Relaxed structures: Cu3V2O8

In Cu3V2O8, one O atom in 16 (site 2 of 4) was replaced by C, Ge or Br. All runs used one cell of 26 atoms, in which the atoms and the lattice relaxed.

C substituting for O (site 2 of 4) in Cu3V2O8 (P-1), 1 in 16, spin-polarized, relaxed in PBEsol (doubtful):
26
Lattice="-3.2837 4.9444 0.1289 -2.1776 -2.5485 6.3999 5.1573 2.3677 6.0356" pbc="T T T"
Cu -0.056 0.143 0.144
O -2.368 3.655 1.058
O 0.02 2.553 1.983
O 2.264 2.345 3.691
O -2.827 2.425 3.729
Cu 0.037 5.668 4.239
V 2.446 3.613 4.854
O -0.986 4.002 5.105
V -2.374 3.086 5.172
O -0.592 -0.585 5.315
O 3.479 1.412 5.915
O -1.857 1.678 6.256
Cu -0.07 2.353 6.348
O 1.525 3.337 6.325
C -0.628 -1.303 6.352
O 0.842 0.867 7.283
V 2.581 1.107 7.396
V -2.859 1.363 7.751
Cu -0.326 -0.569 8.142
Cu 1.809 4.123 8.073
O -0.047 4.684 8.207
O 2.957 2.499 8.423
O -2.627 2.695 8.818
Cu 2.631 2.033 10.132
O -0.328 2.442 10.556
O 1.995 1.342 11.694

Br substituting for O (site 2 of 4) in Cu3V2O8 (P-1), 1 in 16, spin-polarized, relaxed in r2SCAN:
26
Lattice="-3.7037 4.7748 0.6534 -3.1062 -2.1758 6.7895 5.4004 2.6134 5.9583" pbc="T T T"
O -2.995 3.956 1.491
Cu 0.988 1.973 2.418
O -0.665 2.84 2.398
O -1.262 5.494 3.014
O 1.703 2.392 4.171
Cu -1.534 0.472 4.25
O -2.998 1.715 4.313
Cu -0.542 5.877 4.759
O -3.594 4.369 4.942
V 1.979 3.851 5.131
V -2.9 2.965 5.536
O -1.266 3.239 5.842
Cu 4.856 2.973 6.019
Cu -0.013 2.058 6.6
O -0.161 6.29 6.579
Br -1.852 0.107 6.734
O 1.298 3.522 6.712
O -3.684 2.509 7.059
O 1.196 0.853 7.365
V 2.853 1.181 7.504
O 3.122 2.635 8.471
Cu 1.673 3.933 8.533
V -4.469 2.063 8.585
O -0.028 4.68 8.858
O -1.948 2.953 11.22
O 0.532 1.998 12.044

Br substituting for O (site 2 of 4) in Cu3V2O8 (P-1), 1 in 16, spin-polarized, relaxed in PBEsol (doubtful):
26
Lattice="-3.5694 4.9305 0.5856 -2.9986 -2.36 6.8852 5.2945 2.6744 6.0279" pbc="T T T"
O -2.877 4.266 1.61
O -0.495 3.175 2.417
O 1.722 2.441 4.218
Cu -1.594 0.182 4.362
O -3.002 1.468 4.37
O 1.147 5.15 4.488
Cu -0.411 6.115 4.736
O -3.575 4.187 4.897
V 1.945 3.881 5.233
V -2.841 2.815 5.509
O -1.193 3.098 5.704
Cu 4.811 3.135 6.175
O -0.012 6.534 6.535
Cu -0.014 1.974 6.578
Br -1.75 0.036 6.807
O 1.24 3.507 6.804
O -3.534 2.501 7.1
O 1.213 0.832 7.344
V 2.852 1.227 7.521
O 3.072 2.665 8.539
Cu 1.637 3.922 8.604
V -4.227 2.188 8.69
O 0.079 4.887 8.851
Cu -1.906 -0.11 9.252
O -4.067 3.535 9.828
O 0.585 1.915 12.293
